Relaxed structures: PbTiO3

In PbTiO3, every Ti atom was replaced by Zr, Ru, Sn or Hf. Each began in the structure of PbTiO3, and the atoms and the lattice relaxed within its symmetry.

PbZrO3 (R3m), relaxed in PBE (VASP):
{"group": "R3m", "cell": {"a": 5.935, "c": 7.407}, "sites": [["O", "9b", 0.0154, 0.5077, 0.9699], ["Pb", "3a", 0, 0, 0.0573], ["Zr", "3a", 0, 0, 0.504]]}

PbRuO3 (R3m), spin-polarized, unstable to distortion according to a learned potential, relaxed in PBE (VASP):
{"group": "R3m", "cell": {"a": 5.65, "c": 6.958}, "sites": [["O", "9b", 0.0107, 0.5054, 0.9813], ["Pb", "3a", 0, 0, 0.028], ["Ru", "3a", 0, 0, 0.4993]]}

PbSnO3 (R3m), unstable to distortion according to a learned potential, relaxed in PBE (VASP):
{"group": "R3m", "cell": {"a": 5.865, "c": 7.258}, "sites": [["O", "9b", 0.0188, 0.5094, 0.974], ["Pb", "3a", 0, 0, 0.0473], ["Sn", "3a", 0, 0, 0.5018]]}

PbHfO3 (R3m), relaxed in PBE (VASP):
{"group": "R3m", "cell": {"a": 5.879, "c": 7.319}, "sites": [["Hf", "3a", 0, 0, 0.5008], ["O", "9b", 0.0137, 0.5068, 0.9732], ["Pb", "3a", 0, 0, 0.0506]]}

PbHfO3 (R3m), held on the lattice of PbTiO3, relaxed in PBE (VASP):
{"group": "R3m", "cell": {"a": 5.64, "c": 7.041}, "sites": [["Hf", "3a", 0, 0, 0.504], ["O", "9b", 0.0162, 0.5081, 0.9783], ["Pb", "3a", 0, 0, 0.032]]}
